Relaxed structures: InGaN2

Superlattices of InGaN2 and InScN2 were built with (0001) interfaces. Each has n planes of Ga and then n of Sc, and n was varied. Indices refer to the conventional cell of the ordered crystal (P3m1). Each stands free: its atoms and lattice relaxed, so the two kinds of layer share one in-plane lattice. The two pure crystals are given unstrained, in the same structure.

In2ScGaN4 (P3m1), 1 + 1 superlattice, relaxed in PBEsol (Quantum ESPRESSO):
{"group": "P3m1", "cell": {"a": 3.431, "c": 11.047}, "sites": [["Ga", "1a", 0, 0, 0.7471], ["In", "1b", "1/3", "2/3", 0.5045], ["In", "1b", "1/3", "2/3", 0.9941], ["N", "1a", 0, 0, 0.064], ["N", "1a", 0, 0, 0.572], ["N", "1b", "1/3", "2/3", 0.3091], ["N", "1b", "1/3", "2/3", 0.7968], ["Sc", "1a", 0, 0, 0.2524]]}

In2ScGaN4 (P3m1), 2 + 2 superlattice, relaxed in PBEsol (Quantum ESPRESSO):
{"group": "P3m1", "cell": {"a": 3.432, "c": 22.088}, "sites": [["Ga", "1a", 0, 0, 0.6261], ["Ga", "1a", 0, 0, 0.871], ["In", "1b", "1/3", "2/3", 0.2495], ["In", "1b", "1/3", "2/3", 0.5048], ["In", "1b", "1/3", "2/3", 0.7497], ["In", "1b", "1/3", "2/3", 0.9946], ["N", "1a", 0, 0, 0.0295], ["N", "1a", 0, 0, 0.2846], ["N", "1a", 0, 0, 0.5385], ["N", "1a", 0, 0, 0.7834], ["N", "1b", "1/3", "2/3", 0.1519], ["N", "1b", "1/3", "2/3", 0.407], ["N", "1b", "1/3", "2/3", 0.651], ["N", "1b", "1/3", "2/3", 0.8959], ["Sc", "1a", 0, 0, 0.1238], ["Sc", "1a", 0, 0, 0.3788]]}
